Relaxed structures: TiNi4Al

Biaxial strain was applied to TiNi4Al in the (001) plane. Positive strain is tensile. The atoms and the rest of the lattice relaxed, so that the only stress is the imposed one.

TiNi4Al (F-43m), -0.8% biaxial strain in the (001) plane, relaxed in r2SCAN (VASP):
{"group": "I-4m2", "cell": {"a": 4.625, "c": 6.652}, "sites": [["Al", "2d", 0, 0.5, 0.75], ["Ni", "8i", 0, 0.2494, 0.375], ["Ti", "2a", 0, 0, 0]]}

TiNi4Al (F-43m), -0.8% biaxial strain in the (001) plane, relaxed in PBEsol (GPAW):
{"group": "I-4m2", "cell": {"a": 4.617, "c": 6.641}, "sites": [["Al", "2d", 0, 0.5, 0.75], ["Ni", "8i", 0, 0.2495, 0.375], ["Ti", "2a", 0, 0, 0]]}

TiNi4Al (F-43m), -1.6% biaxial strain in the (001) plane, relaxed in r2SCAN (VASP):
{"group": "I-4m2", "cell": {"a": 4.588, "c": 6.711}, "sites": [["Al", "2d", 0, 0.5, 0.75], ["Ni", "8i", 0, 0.2493, 0.3749], ["Ti", "2a", 0, 0, 0]]}

TiNi4Al (F-43m), -1.6% biaxial strain in the (001) plane, relaxed in PBEsol (GPAW):
{"group": "I-4m2", "cell": {"a": 4.58, "c": 6.701}, "sites": [["Al", "2d", 0, 0.5, 0.75], ["Ni", "8i", 0, 0.2494, 0.3749], ["Ti", "2a", 0, 0, 0]]}

TiNi4Al (F-43m), -2.4% biaxial strain in the (001) plane, relaxed in r2SCAN (VASP):
{"group": "I-4m2", "cell": {"a": 4.55, "c": 6.772}, "sites": [["Al", "2d", 0, 0.5, 0.75], ["Ni", "8i", 0, 0.2491, 0.3747], ["Ti", "2a", 0, 0, 0]]}

TiNi4Al (F-43m), -2.4% biaxial strain in the (001) plane, relaxed in PBEsol (GPAW):
{"group": "I-4m2", "cell": {"a": 4.543, "c": 6.763}, "sites": [["Al", "2d", 0, 0.5, 0.75], ["Ni", "8i", 0, 0.2492, 0.3747], ["Ti", "2a", 0, 0, 0]]}

TiNi4Al (F-43m), -2.4% biaxial strain in the (001) plane, other dimensions held, relaxed in r2SCAN (VASP):
{"group": "I-4m2", "cell": {"a": 4.55, "c": 6.594}, "sites": [["Al", "2d", 0, 0.5, 0.75], ["Ni", "8i", 0, 0.2493, 0.375], ["Ti", "2a", 0, 0, 0]]}

TiNi4Al (F-43m), -2.4% biaxial strain in the (001) plane, other dimensions held, relaxed in PBEsol (GPAW):
{"group": "I-4m2", "cell": {"a": 4.543, "c": 6.582}, "sites": [["Al", "2d", 0, 0.5, 0.75], ["Ni", "8i", 0, 0.2494, 0.375], ["Ti", "2a", 0, 0, 0]]}
